Crystal record: Mg3Pd4Ga2 (P-3m1)

This crystal was modelled from Mg3Pd4In2 (P-3m1) by replacing In by Hg, then replacing Hg by Ga.

The geometry is from r2SCAN (our DFT code, 500 eV cutoff) under symmetry constraints. Values from the machine-learned potential PET-MAD-S 1.6 follow a separate relaxation.

Computing times, on virtual CPUs of a shared Intel Xeon server
Method | k-points | One run
r2SCAN (our DFT code) | 8×8×4 | 84 s on 1 CPU
r2SCAN (VASP) | 8×8×4 | not given
revTPSS (VASP) | 8×8×4 | not given
r2SCAN-L (VASP) | 8×8×4 | not given
HSE06 (our DFT code) | 8×8×4 | 78 s on 6 CPUs
HSE12s+SOC (our DFT code) | 8×8×4 | 4.2 min on 16 CPUs
PET-MAD-S 1.6 | n/a | under 1 s on 1 CPU
One run is the wall time to compute the 9-atom cell from scratch, at fixed geometry with those k-points, plus any analysis of its bands, orbitals and charges, which differs between methods.

The density of states is a broadened average over interpolated bands, and can be 20% or more from the value at the Fermi level itself.

Property | r2SCAN | PET-MAD-S 1.6
Formation energy (eV/atom) | −0.644 | −0.650
Volume per atom (Å³) | 15.42 | 15.36
Bulk modulus (GPa) | n/a | 104
Density of states at E_F (states/eV per atom) | 0.34 | n/a

It has no band gap in r2SCAN. It has none in HSE06 or HSE12s+SOC either.

At 0 K, PET-MAD-S 1.6 finds no imaginary vibration in a supercell of 36 atoms.

The crystal is trigonal (P-3m1). Its primitive cell in extended XYZ format, in Å:
9
Lattice="4.3758 0 0 -2.1879 3.7895 0 0 0 8.3681" pbc="T T T"
Mg 0 0 0
Mg 0 2.526 3.563
Mg 2.188 1.263 4.805
Pd 0 0 2.712
Pd 0 0 5.656
Pd 0 2.526 0.901
Pd 2.188 1.263 7.467
Ga 0 2.526 6.594
Ga 2.188 1.263 1.774